Relaxed structures: Hf3N4

In Hf3N4, every Hf atom was replaced by Ti or Zr. Each began in the structure of Hf3N4, and the atoms and the lattice relaxed within its symmetry.

Hf3N4 (C2/m), relaxed in LDA (GPAW):
{"group": "C2/m", "cell": {"a": 10.431, "b": 3.162, "c": 5.571, "beta": 105.39}, "sites": [["Hf", "2a", 0, 0, 0], ["Hf", "4i", 0.2273, 0, 0.7272], ["N", "4i", 0.1205, 0.5, 0.8904], ["N", "4i", 0.1538, 0, 0.3406]]}

Ti3N4 (C2/m), relaxed in PBEsol (VASP):
{"group": "C2/m", "cell": {"a": 9.785, "b": 2.956, "c": 5.208, "beta": 103.94}, "sites": [["N", "4i", 0.1197, 0.5, 0.8844], ["N", "4i", 0.1478, 0, 0.348], ["Ti", "2a", 0, 0, 0], ["Ti", "4i", 0.2311, 0, 0.728]]}

Ti3N4 (C2/m), relaxed in LDA (GPAW):
{"group": "C2/m", "cell": {"a": 9.711, "b": 2.937, "c": 5.174, "beta": 103.98}, "sites": [["N", "4i", 0.1199, 0.5, 0.8845], ["N", "4i", 0.1477, 0, 0.3479], ["Ti", "2a", 0, 0, 0], ["Ti", "4i", 0.2308, 0, 0.728]]}

Zr3N4 (C2/m), relaxed in LDA (GPAW):
{"group": "C2/m", "cell": {"a": 10.516, "b": 3.193, "c": 5.618, "beta": 105.93}, "sites": [["N", "4i", 0.1198, 0.5, 0.8919], ["N", "4i", 0.1565, 0, 0.3393], ["Zr", "2a", 0, 0, 0], ["Zr", "4i", 0.2266, 0, 0.7266]]}

Ti3N4 (C2/m), held on the lattice of Hf3N4, relaxed in r2SCAN (VASP):
{"group": "C2/m", "cell": {"a": 10.545, "b": 3.192, "c": 5.615, "beta": 105.49}, "sites": [["N", "4i", 0.1215, 0.5, 0.9118], ["N", "4i", 0.1569, 0, 0.3319], ["Ti", "2a", 0, 0, 0], ["Ti", "4i", 0.2494, 0.5, 0.2539]]}

Ti3N4 (C2/m), held on the lattice of Hf3N4, relaxed in PBEsol (VASP):
{"group": "C2/m", "cell": {"a": 10.492, "b": 3.178, "c": 5.597, "beta": 105.41}, "sites": [["N", "4i", 0.1215, 0.5, 0.9113], ["N", "4i", 0.1566, 0, 0.3312], ["Ti", "2a", 0, 0, 0], ["Ti", "4i", 0.2492, 0.5, 0.2528]]}

Ti3N4 (C2/m), held on the lattice of Hf3N4, relaxed in LDA (GPAW):
{"group": "C2/m", "cell": {"a": 10.431, "b": 3.162, "c": 5.571, "beta": 105.39}, "sites": [["N", "4i", 0.1216, 0.5, 0.9117], ["N", "4i", 0.1573, 0, 0.3313], ["Ti", "2a", 0, 0, 0], ["Ti", "4i", 0.2498, 0, 0.7462]]}
